Relaxed structures: Pt13Ag3

One point defect at a time was put into Pt13Ag3: Ag vacancy (site 1 of 2); Pt vacancy (next to 2 Ag and 10 Pt). The perfect cell has 48 atoms. Its lattice was held, and the atoms relaxed.

Pt13Ag3 (P-6m2), relaxed in r2SCAN:
{"group": "P-6m2", "cell": {"a": 5.569, "c": 9.286}, "sites": [["Ag", "1d", "1/3", "2/3", 0.5], ["Ag", "2i", "2/3", "1/3", 0.2515], ["Pt", "1a", 0, 0, 0], ["Pt", "3j", 0.0055, 0.5028, 0], ["Pt", "3k", 0.3269, 0.1634, 0.5], ["Pt", "6n", 0.166, 0.332, 0.2493]]}

A neutral Ag vacancy (site 1 of 2) in Pt13Ag3 (P-6m2), 48-atom cell, relaxed in r2SCAN:
{"group": "P-62m", "cell": {"a": 9.645, "c": 9.286}, "sites": [["Ag", "2d", "1/3", "2/3", 0.5], ["Ag", "6i", 0, 0.3344, 0.2515], ["Pt", "3f", 0, 0.1638, 0], ["Pt", "3f", 0, 0.6678, 0], ["Pt", "3g", 0, 0.5058, 0.5], ["Pt", "6i", 0, 0.8371, 0.2553], ["Pt", "6j", 0.1693, 0.5028, 0], ["Pt", "6k", 0.1595, 0.8366, 0.5], ["Pt", "12l", 0.1658, 0.6683, 0.2501]]}

A neutral Ag vacancy (site 1 of 2) in Pt13Ag3 (P-6m2), 48-atom cell, relaxed in PBEsol:
{"group": "P-62m", "cell": {"a": 9.59, "c": 9.205}, "sites": [["Ag", "2d", "1/3", "2/3", 0.5], ["Ag", "6i", 0, 0.3341, 0.2514], ["Pt", "3f", 0, 0.1641, 0], ["Pt", "3f", 0, 0.6678, 0], ["Pt", "3g", 0, 0.5045, 0.5], ["Pt", "6i", 0, 0.8369, 0.255], ["Pt", "6j", 0.169, 0.5026, 0], ["Pt", "6k", 0.1601, 0.8362, 0.5], ["Pt", "12l", 0.1659, 0.6682, 0.2502]]}

A neutral Pt vacancy (next to 2 Ag and 10 Pt) in Pt13Ag3 (P-6m2), 48-atom cell, relaxed in r2SCAN:
{"group": "Amm2", "cell": {"a": 9.286, "b": 16.706, "c": 9.645}, "sites": [["Ag", "2b", 0.5, 0, 0.3358], ["Ag", "4c", 0.2401, 0, 0.0057], ["Ag", "4e", 0.5, 0.1665, 0.8359], ["Ag", "8f", 0.2515, 0.1665, 0.5006], ["Pt", "2a", 0, 0, 0.6609], ["Pt", "2b", 0.5, 0, 0.835], ["Pt", "4c", 0.248, 0, 0.4998], ["Pt", "4d", 0, 0.0795, 0.4056], ["Pt", "4d", 0, 0.0855, 0.9084], ["Pt", "4d", 0, 0.1601, 0.1623], ["Pt", "4d", 0, 0.1689, 0.6654], ["Pt", "4d", 0, 0.2499, 0.913], ["Pt", "4e", 0.5, 0.0816, 0.5879], ["Pt", "4e", 0.5, 0.0838, 0.0876], ["Pt", "4e", 0.5, 0.1676, 0.3325], ["Pt", "4e", 0.5, 0.2478, 0.0874], ["Pt", "8f", 0.2455, 0.0826, 0.2508], ["Pt", "8f", 0.2476, 0.1659, 0.0018], ["Pt", "8f", 0.2481, 0.2488, 0.2496], ["Pt", "8f", 0.2492, 0.0826, 0.7512]]}

A neutral Pt vacancy (next to 2 Ag and 10 Pt) in Pt13Ag3 (P-6m2), 48-atom cell, relaxed in PBEsol:
{"group": "Amm2", "cell": {"a": 9.205, "b": 16.61, "c": 9.59}, "sites": [["Ag", "2b", 0.5, 0, 0.0016], ["Ag", "4c", 0.2411, 0, 0.6721], ["Ag", "4e", 0.5, 0.1666, 0.502], ["Ag", "8f", 0.2513, 0.1665, 0.1671], ["Pt", "2a", 0, 0, 0.3287], ["Pt", "2b", 0.5, 0, 0.5011], ["Pt", "4c", 0.2482, 0, 0.1663], ["Pt", "4d", 0, 0.0799, 0.0741], ["Pt", "4d", 0, 0.085, 0.5769], ["Pt", "4d", 0, 0.1608, 0.8301], ["Pt", "4d", 0, 0.1684, 0.3324], ["Pt", "4d", 0, 0.2496, 0.5802], ["Pt", "4e", 0.5, 0.0819, 0.2536], ["Pt", "4e", 0.5, 0.0837, 0.7532], ["Pt", "4e", 0.5, 0.1673, 0.9988], ["Pt", "4e", 0.5, 0.2481, 0.7533], ["Pt", "8f", 0.2455, 0.0826, 0.9173], ["Pt", "8f", 0.2477, 0.1659, 0.6683], ["Pt", "8f", 0.2482, 0.2489, 0.9162], ["Pt", "8f", 0.2493, 0.0826, 0.4178]]}
